Relaxed structures: Cu2ZnSnS4

In Cu2ZnSnS4, every Sn atom was replaced by Si, V or Pb. Each began in the structure of Cu2ZnSnS4, and the atoms and the lattice relaxed within its symmetry.

Cu2ZnVS4 (I-42m), spin-polarized, relaxed in PBEsol (Quantum ESPRESSO) (doubtful: it relaxed to a cell whose proportions differ from the given one's by over 8%):
{"group": "I-42m", "cell": {"a": 5.277, "c": 10.285}, "sites": [["Cu", "4d", 0, 0.5, 0.25], ["S", "8i", 0.2416, 0.2416, 0.8734], ["V", "2a", 0, 0, 0], ["Zn", "2b", 0, 0, 0.5]]}

Cu2ZnVS4 (I-42m), held on the lattice of Cu2ZnSnS4, spin-polarized, relaxed in r2SCAN (VASP):
{"group": "I-42m", "cell": {"a": 5.403, "c": 10.853}, "sites": [["Cu", "4d", 0, 0.5, 0.25], ["S", "8i", 0.2417, 0.2417, 0.3755], ["V", "2b", 0, 0, 0.5], ["Zn", "2a", 0, 0, 0]]}

Cu2ZnVS4 (I-42m), held on the lattice of Cu2ZnSnS4, spin-polarized, relaxed in PBEsol (Quantum ESPRESSO) (doubtful: it relaxed to a cell whose proportions differ from the given one's by over 8%):
{"group": "I-42m", "cell": {"a": 5.374, "c": 10.762}, "sites": [["Cu", "4d", 0, 0.5, 0.25], ["S", "8i", 0.2394, 0.2394, 0.8748], ["V", "2a", 0, 0, 0], ["Zn", "2b", 0, 0, 0.5]]}
